Crystal record: EuAuAg (C2/m)

This crystal was modelled from SrAuAg (C2/m) by replacing Sr by Eu.

We optimised the atoms and lattice with plane-wave PBEsol in VASP, keeping the symmetry. We then ran r2SCAN (VASP) on the result. For comparison we relaxed it with the machine-learned potential SevenNet-l3i5.

Computing times, on virtual CPUs of a shared AMD EPYC server
Method | k-points | One run
PBEsol (VASP) | 9×9×7 | 10 min on 16 CPUs
r2SCAN (VASP) | 9×9×7 | 22 min on 16 CPUs
SevenNet-l3i5 | n/a | under 1 s on 1 CPU
One run is the wall time to compute the 6-atom cell from scratch, at fixed geometry with those k-points, plus any analysis of its bands, orbitals and charges, which differs between methods.

PBEsol: Without U the 4f levels lie too near the Fermi level. r2SCAN: Without U the 4f levels lie too near the Fermi level. The density of states is a broadened average over interpolated bands, and can be 20% or more from the value at the Fermi level itself. Bulk EuAuAg was computed with parallel spins. At its relaxed geometry under PBEsol, one antiparallel start ends within 15 meV per magnetic atom, so the true order is left open.

The crystal is monoclinic (C2/m). Its primitive cell in extended XYZ format, in Å:
6
Lattice="5.3442 -2.3333 0.0747 5.3442 2.3333 0.0747 -4.7269 0 5.3597" pbc="T T T"
Eu -0.947 0 1.591
Eu 6.909 0 3.919
Ag -0.614 0 4.859
Ag 6.576 0 0.65
Au 2.162 0 1.647
Au 3.799 0 3.862

Property | PBEsol | SevenNet-l3i5 | r2SCAN
Formation energy (eV/atom) | −0.552 | −0.546 | n/a
Spin moment per atom (μB) | 2.33 | n/a | 2.35
Volume per atom (Å³) | 22.55 | 24.62 | n/a
Bulk modulus (GPa) | n/a | 55 | n/a
Density of states at E_F (states/eV per atom) | 1.52 | n/a | 0.79

It has no band gap in PBEsol, and the states at the Fermi level are mainly Eu f. OFR2 in the program VASP has no result, as it failed a test of convergence.

At 0 K, SevenNet-l3i5 finds no imaginary vibration in a supercell of 48 atoms.